Computed properties of In3Al2BSb6 (P3m1)

This crystal was built from In3Al2BP6 (P3m1; itself made from AlP by substitution) by replacing P by Sb.

We optimised the atoms and lattice with plane-wave r2SCAN in VASP, keeping the symmetry. For comparison we relaxed it with PBEsol (VASP), the machine-learned potential MACE-MPA-0 and optPBE-vdW (VASP).

Computing times, on virtual CPUs of a shared Intel Xeon server
Method | k-points | One run
r2SCAN (VASP) | 7×7×1 | not given
r2SCAN (GPAW) | 7×7×1 | 4 min on 8 CPUs
PBEsol (VASP) | 7×7×1 | not given
optPBE-vdW (VASP) | 7×7×1 | not given
HSE06 (VASP) | 4×4×1 | not given
HSEsol (VASP) | 4×4×1 | not given
MACE-MPA-0 | n/a | under 1 s on 1 CPU
One run is the wall time to compute the 12-atom cell from scratch, at fixed geometry with those k-points, plus any analysis of its bands, orbitals and charges, which differs between methods. Semilocal runs correct the energies, forces and stresses of HSE06 (VASP) for a coarse k-mesh, and a single run's time leaves them out.

optPBE-vdW is a nonlocal van der Waals functional whose exchange was fitted to molecular dimers.

The crystal is trigonal, P3m1 (No. 156), with a = 4.406 Å, c = 21.758 Å. Its sites are B 1b (1/3, 2/3, 0.6602); Al 1b (1/3, 2/3, 0.1724), 1c (2/3, 1/3, 0.3358); Sb 1b (1/3, 2/3, 0.0502), 1c (2/3, 1/3, 0.2127), 1a (0, 0, 0.3758), 1b (1/3, 2/3, 0.5554), 1c (2/3, 1/3, 0.6906), 1a (0, 0, 0.8710); In 1a (0, 0, 0.0000), 1a (0, 0, 0.5054), 1c (2/3, 1/3, 0.8205). Al has 4 Sb at 2.66 to 2.69 Å; In has 4 Sb at 2.77 to 2.83 Å; B has 4 Sb at 2.28 to 2.63 Å.

At 0 K, MACE-MPA-0 finds no imaginary vibration in a supercell of 48 atoms.

Property | Method and value
Formation energy (eV/atom) | r2SCAN gives −0.008, PBEsol gives 0.129, MACE-MPA-0 gives 0.068, optPBE-vdW gives 0.072
Volume per atom (Å³) | r2SCAN gives 30.49, PBEsol gives 30.01, MACE-MPA-0 gives 31.05, optPBE-vdW gives 31.68
Bulk modulus (GPa) | MACE-MPA-0 gives 48

It has no band gap in r2SCAN.